Relaxed structures: YGaO2S

In YGaO2S, every S atom was replaced by Se or Te. Each began in the structure of YGaO2S, and the atoms and the lattice relaxed within its symmetry.

YGaO2S (P4mm), relaxed in TM (VASP):
{"group": "P4mm", "cell": {"a": 3.74, "c": 5.529}, "sites": [["Ga", "1b", 0.5, 0.5, 0.3636], ["O", "2c", 0, 0.5, 0.2407], ["S", "1b", 0.5, 0.5, 0.7709], ["Y", "1a", 0, 0, 0.0084]]}

YGaO2Se (P4mm), relaxed in PBEsol (VASP):
{"group": "P4mm", "cell": {"a": 3.753, "c": 5.742}, "sites": [["Ga", "1b", 0.5, 0.5, 0.3576], ["O", "2c", 0, 0.5, 0.2383], ["Se", "1b", 0.5, 0.5, 0.7696], ["Y", "1a", 0, 0, 0.0205]]}

YGaO2Se (P4mm), relaxed in LDA (GPAW):
{"group": "P4mm", "cell": {"a": 3.732, "c": 5.696}, "sites": [["Ga", "1b", 0.5, 0.5, 0.3595], ["O", "2c", 0, 0.5, 0.2357], ["Se", "1b", 0.5, 0.5, 0.7715], ["Y", "1a", 0, 0, 0.022]]}

YGaO2Se (P4mm), relaxed in HSE06 (our DFT code):
{"group": "P4mm", "cell": {"a": 3.758, "c": 5.776}, "sites": [["Ga", "1b", 0.5, 0.5, 0.3561], ["O", "2c", 0, 0.5, 0.2396], ["Se", "1b", 0.5, 0.5, 0.7663], ["Y", "1a", 0, 0, 0.0229]]}

YGaO2Te (P4mm), unstable to distortion according to a learned potential, relaxed in PBEsol (VASP):
{"group": "P4mm", "cell": {"a": 3.83, "c": 6.109}, "sites": [["Ga", "1b", 0.5, 0.5, 0.3463], ["O", "2c", 0, 0.5, 0.2363], ["Te", "1b", 0.5, 0.5, 0.7651], ["Y", "1a", 0, 0, 0.0404]]}

YGaO2Te (P4mm), unstable to distortion according to a learned potential, relaxed in LDA (GPAW):
{"group": "P4mm", "cell": {"a": 3.804, "c": 6.048}, "sites": [["Ga", "1b", 0.5, 0.5, 0.3482], ["O", "2c", 0, 0.5, 0.2342], ["Te", "1b", 0.5, 0.5, 0.7659], ["Y", "1a", 0, 0, 0.0418]]}

YGaO2Te (P4mm), unstable to distortion according to a learned potential, relaxed in TM (VASP):
{"group": "P4mm", "cell": {"a": 3.85, "c": 6.099}, "sites": [["Ga", "1b", 0.5, 0.5, 0.3452], ["O", "2c", 0, 0.5, 0.2378], ["Te", "1b", 0.5, 0.5, 0.7646], ["Y", "1a", 0, 0, 0.0391]]}

YGaO2Te (P4mm), unstable to distortion according to a learned potential, relaxed in HSE06 (our DFT code):
{"group": "P4mm", "cell": {"a": 3.833, "c": 6.139}, "sites": [["Ga", "1b", 0.5, 0.5, 0.3456], ["O", "2c", 0, 0.5, 0.2376], ["Te", "1b", 0.5, 0.5, 0.7623], ["Y", "1a", 0, 0, 0.0413]]}
